Relaxed structures: Ti4Al2CN

One point defect at a time was put into Ti4Al2CN: N vacancy; Ti vacancy (next to 3 N); Al vacancy. The perfect cell has 32 atoms. Its lattice was held, and the atoms relaxed.

Ti4Al2CN (P-3m1), relaxed in PBE (VASP):
{"group": "P-3m1", "cell": {"a": 3.034, "c": 13.662}, "sites": [["Al", "2d", "1/3", "2/3", 0.2518], ["C", "1a", 0, 0, 0], ["N", "1b", 0, 0, 0.5], ["Ti", "2d", "1/3", "2/3", 0.5838], ["Ti", "2d", "1/3", "2/3", 0.9152]]}

A neutral N vacancy in Ti4Al2CN (P-3m1), 32-atom cell, relaxed in PBE (VASP):
{"group": "P-3m1", "cell": {"a": 6.068, "c": 13.662}, "sites": [["Al", "2d", "1/3", "2/3", 0.7492], ["Al", "6i", 0.1672, 0.3345, 0.2519], ["C", "1a", 0, 0, 0], ["C", "3e", 0, 0.5, 0], ["N", "3f", 0, 0.5, 0.5], ["Ti", "2d", "1/3", "2/3", 0.0842], ["Ti", "2d", "1/3", "2/3", 0.418], ["Ti", "6i", 0.1666, 0.3332, 0.9152], ["Ti", "6i", 0.1723, 0.3445, 0.5851]]}

A neutral Ti vacancy (next to 3 N) in Ti4Al2CN (P-3m1), 32-atom cell, relaxed in PBE (VASP):
{"group": "P3m1", "cell": {"a": 6.068, "c": 13.662}, "sites": [["Al", "1a", 0, 0, 0.7462], ["Al", "1b", "1/3", "2/3", 0.2538], ["Al", "3d", 0.3302, 0.1651, 0.2535], ["Al", "3d", 0.5027, 0.0054, 0.7475], ["C", "1c", "2/3", "1/3", 0.9995], ["C", "3d", 0.167, 0.334, 0.9995], ["N", "1c", "2/3", "1/3", 0.497], ["N", "3d", 0.1735, 0.347, 0.5034], ["Ti", "1a", 0, 0, 0.0838], ["Ti", "1b", "1/3", "2/3", 0.5885], ["Ti", "1b", "1/3", "2/3", 0.914], ["Ti", "3d", 0.0052, 0.5026, 0.4189], ["Ti", "3d", 0.3267, 0.1634, 0.5781], ["Ti", "3d", 0.3334, 0.1667, 0.9151], ["Ti", "3d", 0.5, 0.0001, 0.0842]]}

A neutral Al vacancy in Ti4Al2CN (P-3m1), 32-atom cell, relaxed in PBE (VASP):
{"group": "P3m1", "cell": {"a": 6.068, "c": 13.662}, "sites": [["Al", "1b", "1/3", "2/3", 0.2516], ["Al", "3d", 0.0028, 0.5014, 0.7479], ["Al", "3d", 0.3334, 0.1667, 0.2516], ["C", "1c", "2/3", "1/3", 0.9991], ["C", "3d", 0.1664, 0.3329, 0.9982], ["N", "1c", "2/3", "1/3", 0.5028], ["N", "3d", 0.1669, 0.3339, 0.5009], ["Ti", "1a", 0, 0, 0.0837], ["Ti", "1a", 0, 0, 0.4171], ["Ti", "1b", "1/3", "2/3", 0.5848], ["Ti", "1b", "1/3", "2/3", 0.9143], ["Ti", "3d", 0.0003, 0.5001, 0.4173], ["Ti", "3d", 0.0008, 0.5004, 0.0841], ["Ti", "3d", 0.3314, 0.1657, 0.5845], ["Ti", "3d", 0.3372, 0.1686, 0.9149]]}
